Relaxed structures: CoAgCu

The amount of Mn in CoAgCu was varied, by putting it in place of one Co atom in cells of 27 and 12 atoms. In each cell the atoms and the lattice relaxed.

Mn substituting for Co in CoAgCu (P3m1), 11.1% Mn, spin-polarized, not the ground state, relaxed in PBEsol:
{"group": "R3m", "cell": {"a": 7.948, "c": 19.413}, "sites": [["Ag", "9b", 0.11, 0.555, 0.8907], ["Ag", "9b", 0.111, 0.222, 0.5522], ["Ag", "9b", 0.1111, 0.2221, 0.8899], ["Co", "3a", 0, 0, 0.0068], ["Co", "3a", 0, 0, 0.6701], ["Co", "18c", 0.001, 0.347, 0.3383], ["Cu", "9b", 0.2185, 0.437, 0.1048], ["Cu", "9b", 0.2207, 0.1103, 0.1085], ["Cu", "9b", 0.2217, 0.1108, 0.7718], ["Mn", "3a", 0, 0, 0.339]]}

Mn substituting for Co in CoAgCu (P3m1), 25% Mn, spin-polarized, not the ground state, relaxed in PBEsol:
{"group": "P3m1", "cell": {"a": 5.302, "c": 6.497}, "sites": [["Ag", "1b", "1/3", "2/3", 0.3426], ["Ag", "3d", 0.3341, 0.1671, 0.329], ["Co", "3d", 0.5005, 0.001, 0.6823], ["Cu", "1c", "2/3", "1/3", 0.9808], ["Cu", "3d", 0.1689, 0.3378, 0.9874], ["Mn", "1a", 0, 0, 0.6807]]}
